Relaxed structures: ZrTaB2

Films of ZrTaB2 with (10-10) faces were cut to different thicknesses. Each has the bulk's composition, and bare surfaces. Indices refer to the conventional cell of the ordered crystal (R-3m). On the cubic axes of the simpler crystal in which Zr and Ta aren't told apart, (10-10) is of the type {211}. The in-plane lattice was held at the bulk's, and all atoms relaxed.

The (10-10) surface of ZrTaB2 (R-3m), 3.9 Å film, relaxed in PBE (GPAW):
16
Lattice="3.3428 0 0 0 16.4929 0 0 0 15.8955" pbc="T T F"
Zr 1.671 2.998 6.702
B 0 10.108 6.787
Ta 1.671 11.622 6.861
B 1.671 13.923 6.941
B 0 1.317 7.117
B 1.671 5.391 7.297
Zr 1.671 8.29 7.374
Ta 1.671 16.285 7.356
Ta 0 5.705 8.54
Zr 0 13.7 8.522
B 0 0.107 8.599
B 1.671 4.181 8.778
B 0 8.067 8.955
Ta 0 10.369 9.034
B 1.671 11.882 9.109
Zr 0 2.5 9.193

The (10-10) surface of ZrTaB2 (R-3m), 4.8 Å film, relaxed in PBE (GPAW):
20
Lattice="3.3428 0 0 0 16.4929 0 0 0 16.8607" pbc="T T F"
B 1.671 4.136 6.311
B 1.671 15.719 6.316
B 0 16.321 6.373
Zr 1.671 1.819 6.455
Ta 1.671 11.243 7.19
Ta 0 5.043 7.363
Zr 0 14.004 7.408
B 0 9.875 7.763
B 1.671 3.637 8.056
Ta 1.671 0 8.43
Zr 1.671 8.246 8.43
B 1.671 12.855 8.805
B 0 6.617 9.098
Zr 0 2.489 9.452
Ta 0 11.45 9.497
Ta 1.671 5.25 9.671
Zr 1.671 14.674 10.406
B 0 0.171 10.488
B 1.671 0.773 10.544
B 1.671 12.357 10.55

The (10-10) surface of ZrTaB2 (R-3m), 5.8 Å film, relaxed in PBE (GPAW):
24
Lattice="3.3428 0 0 0 16.4929 0 0 0 17.8258" pbc="T T F"
Ta 1.671 11.208 6.356
B 1.671 15.985 6.73
B 0 0.068 6.768
B 1.671 4.266 6.759
B 0 9.884 6.876
Zr 1.671 1.971 7.075
Zr 0 14.105 7.444
Ta 0 5.259 7.746
Zr 1.671 8.348 7.994
B 1.671 12.487 8.122
B 1.671 3.941 8.581
Ta 0 11.148 8.802
Ta 1.671 16.34 9.024
B 0 7.055 9.245
B 0 15.001 9.704
Zr 0 2.648 9.832
Ta 1.671 5.736 10.08
Zr 1.671 13.384 10.381
Zr 0 9.024 10.751
B 1.671 1.112 10.95
B 0 6.729 11.067
B 1.671 10.928 11.057
B 0 11.503 11.096
Ta 0 16.281 11.47
